Relaxed structures: Y6ScGaN8

The amount of O in Y6ScGaN8 was varied, by putting it in place of one N atom (site 3 of 4) in cells of 32 and 16 atoms. In each cell the atoms and the lattice relaxed.

O substituting for N (site 3 of 4) in Y6ScGaN8 (C2/m), 6.25% O, relaxed in r2SCAN:
32
Lattice="-0.0012 6.7509 -0.0004 0.5324 3.3757 -5.8868 -11.0429 -1.6857 0.0352" pbc="T T T"
Sc -10.471 5.066 -5.778
Sc -10.502 1.691 -5.722
N -6.447 8.439 -5.552
N -6.45 5.067 -5.544
Y -2.222 5.077 -5.15
Y -2.221 8.427 -5.15
N -9.299 3.373 -4.891
N -9.302 6.759 -4.891
Y -5.125 3.373 -4.427
Y -5.131 6.755 -4.427
O -1.033 3.374 -4.207
N -0.797 6.749 -3.903
Y -8.092 1.69 -3.689
Y -8.048 5.064 -3.706
N -3.764 1.691 -3.322
N -3.763 5.061 -3.322
N -6.731 3.377 -2.597
N -6.727 6.752 -2.6
Ga -10.801 -0.176 -2.533
Ga -10.802 3.557 -2.532
Y -2.446 3.377 -2.226
Y -2.492 6.752 -2.196
N -9.767 1.691 -1.908
N -9.661 5.066 -1.803
Y -5.384 1.691 -1.495
Y -5.382 5.063 -1.494
N -1.152 1.68 -1.077
N -1.153 5.07 -1.077
Y -8.259 -0.001 -0.739
Y -8.262 3.378 -0.739
N -4.042 -0.001 -0.36
N -4.012 3.375 -0.389

O substituting for N (site 3 of 4) in Y6ScGaN8 (C2/m), 6.25% O, relaxed in PBEsol:
32
Lattice="-0.0009 6.7093 0 0.5234 3.3546 -5.8319 -10.9493 -1.6759 0.0262" pbc="T T T"
Sc -10.42 1.68 -5.703
Sc -10.395 5.034 -5.748
N -6.403 5.035 -5.49
N -6.402 8.386 -5.498
Y -2.203 5.046 -5.103
Y -2.202 8.373 -5.103
N -9.241 3.351 -4.831
N -9.244 6.717 -4.829
Y -5.084 3.352 -4.385
Y -5.09 6.712 -4.384
O -1.014 3.353 -4.151
N -0.802 6.707 -3.89
Y -8.022 1.678 -3.656
Y -7.983 5.032 -3.669
N -3.737 1.68 -3.29
N -3.736 5.03 -3.29
Ga -10.693 -0.161 -2.575
N -6.676 3.356 -2.571
Ga -10.695 3.521 -2.574
N -6.673 6.71 -2.575
Y -2.425 3.356 -2.205
Y -2.464 6.71 -2.176
N -9.671 1.68 -1.884
N -9.574 5.035 -1.789
Y -5.34 1.679 -1.479
Y -5.338 5.031 -1.478
N -1.143 1.671 -1.069
N -1.144 5.038 -1.068
Y -8.2 0 -0.735
Y -8.202 3.355 -0.735
N -4.007 0 -0.355
N -3.981 3.354 -0.384

O substituting for N (site 3 of 4) in Y6ScGaN8 (C2/m), 12.5% O, relaxed in r2SCAN:
16
Lattice="0 3.4278 0 -0.3199 0 5.8078 11.1011 -1.7139 0.3696" pbc="T T T"
N 4.08 0 0.546
Sc 11.081 1.714 0.543
Y 8.275 0 0.764
N 1.003 1.714 1.406
Y 5.466 1.714 1.6
O 9.424 1.714 1.731
Y 2.588 0 2.392
N 6.887 0 2.652
Ga 0.176 1.714 3.357
N 3.904 1.714 3.44
Y 8.264 1.714 3.691
N 1.079 0 4.236
Y 5.329 0 4.477
N 9.666 0 4.851
Y 2.501 1.714 5.317
N 6.686 1.714 5.511

O substituting for N (site 3 of 4) in Y6ScGaN8 (C2/m), 12.5% O, relaxed in PBEsol:
16
Lattice="0 3.401 0 -0.3313 0 5.767 11.012 -1.7005 0.3404" pbc="T T T"
N 4.048 0 0.53
Sc 10.988 1.701 0.497
Y 8.213 0 0.753
N 1.002 1.701 1.368
Y 5.418 1.701 1.577
O 9.361 1.701 1.722
Y 2.562 0 2.359
N 6.826 0 2.626
Ga 0.16 1.701 3.309
N 3.864 1.701 3.404
Y 8.183 1.701 3.657
N 1.063 0 4.193
Y 5.272 0 4.436
N 9.575 0 4.811
Y 2.458 1.701 5.268
N 6.62 1.701 5.466
